Relaxed structures: CdZnSi2O6

A uniaxial stress strained CdZnSi2O6 along [1-100]. Positive strain is tensile. The atoms and the rest of the lattice relaxed, so that the only stress is the imposed one.

CdZnSi2O6 (R3), +1% uniaxial strain along [1-100], relaxed in PBEsol (Quantum ESPRESSO):
10
Lattice="-1.4281 2.421 -4.8382 2.8013 0.0126 -4.8159 -1.428 -2.3955 -4.8255" pbc="T T T"
Si -0.051 0.031 -12.135
Zn -0.02 0.027 -9.036
O -1.588 0.938 -8.267
O 1.564 0.893 -8.253
O -0.052 -1.769 -8.249
O 1.651 -0.971 -6.251
O -1.744 -0.916 -6.262
O 0 1.944 -6.273
Cd -0.03 0.009 -5.327
Si -0.004 0.004 -2.345

CdZnSi2O6 (R3), +2% uniaxial strain along [1-100], relaxed in PBEsol (Quantum ESPRESSO):
10
Lattice="-1.4591 2.4233 -4.8396 2.8123 0.0239 -4.7965 -1.4588 -2.3749 -4.8155" pbc="T T T"
Si -0.098 0.059 -12.111
Zn -0.039 0.053 -9.013
O -1.628 0.953 -8.262
O -0.076 -1.741 -8.227
O 1.558 0.908 -8.235
O -1.794 -0.893 -6.251
O -0.029 1.95 -6.269
O 1.643 -0.95 -6.228
Cd -0.058 0.015 -5.322
Si -0.008 0.008 -2.339

CdZnSi2O6 (R3), +3% uniaxial strain along [1-100], relaxed in PBEsol (Quantum ESPRESSO):
10
Lattice="-1.4884 2.4246 -4.8399 2.8252 0.0336 -4.778 -1.4875 -2.3558 -4.8057" pbc="T T T"
Si -0.14 0.084 -12.088
Zn -0.056 0.076 -8.992
O -1.665 0.966 -8.256
O -0.097 -1.715 -8.206
O 1.554 0.921 -8.218
O -0.055 1.954 -6.263
O -1.839 -0.873 -6.239
O 1.638 -0.931 -6.206
Cd -0.082 0.018 -5.317
Si -0.01 0.011 -2.333

CdZnSi2O6 (R3), +3% uniaxial strain along [1-100], other dimensions held, relaxed in PBEsol (Quantum ESPRESSO):
10
Lattice="-1.4377 2.4176 -4.8365 2.8754 0 -4.8365 -1.4377 -2.4176 -4.8365" pbc="T T T"
Si -0.009 -0.005 -12.155
Zn 0.011 0.024 -8.968
O -0.027 -1.798 -8.279
O -1.596 0.932 -8.28
O 1.629 0.888 -8.285
O 1.707 -0.992 -6.29
O -1.742 -0.941 -6.291
O 0.028 1.921 -6.297
Cd -0.008 -0.025 -5.35
Si 0.007 -0.004 -2.352
